Crystal record: Hf4Ta3C7 (C2/m)

Hf4Ta3C7 was derived from Hf4Nb3C7 (C2/m; itself made from HfC by substitution) by replacing Nb by Ta.

We optimised the atoms and lattice with plane-wave r2SCAN in VASP, keeping the symmetry. For comparison we relaxed it with PBEsol (VASP) and the machine-learned potential PET-MAD-S 1.6.

Computing times, on virtual CPUs of a shared Intel Xeon server
Method | k-points | One run
r2SCAN (VASP) | 10×10×3 | 2.7 min on 12 CPUs
PBEsol (VASP) | 10×10×3 | 2.8 min on 6 CPUs
SCAN (VASP) | 10×10×3 | 6 min on 8 CPUs
PET-MAD-S 1.6 | n/a | under 1 s on 1 CPU
One run is the wall time to compute the 14-atom cell from scratch, at fixed geometry with those k-points, plus any analysis of its bands, orbitals and charges, which differs between methods.

The formation energy's elemental references include diamond-cubic C. The density of states is a broadened average over interpolated bands, and can be 20% or more from the value at the Fermi level itself.

The crystal is monoclinic (C2/m). Its primitive cell in POSCAR format:
Hf4Ta3C7
1.0
5.3484 -1.6087 -0.0009
5.3484 1.6087 -0.0009
-0.974 0 9.6063
C Ta Hf
7 3 4
Direct
0.5678 0.5678 0.7877
0.138 0.138 0.0726
0.7099 0.7099 0.3547
0.2901 0.2901 0.6453
0.862 0.862 0.9274
0.4322 0.4322 0.2123
0 0 0.5
0.9297 0.9297 0.7136
0.5 0.5 0
0.0703 0.0703 0.2864
0.6436 0.6436 0.5729
0.2145 0.2145 0.8582
0.7855 0.7855 0.1418
0.3564 0.3564 0.4271

Property | Method and value
Formation energy (eV/atom) | r2SCAN gives −1.031, PBEsol gives −0.922, PET-MAD-S 1.6 gives −0.985
Volume per atom (Å³) | r2SCAN gives 11.81, PBEsol gives 11.61, PET-MAD-S 1.6 gives 11.81
Bulk modulus (GPa) | PET-MAD-S 1.6 gives 234
Density of states within 0.4 eV of E_F (states/eV per atom) | r2SCAN gives 0.23, PBEsol gives 0.24

It has no band gap in r2SCAN, and the states at the Fermi level are mainly Ta d, Hf d and C p.

At 0 K, PET-MAD-S 1.6 finds no imaginary vibration in a supercell of 56 atoms.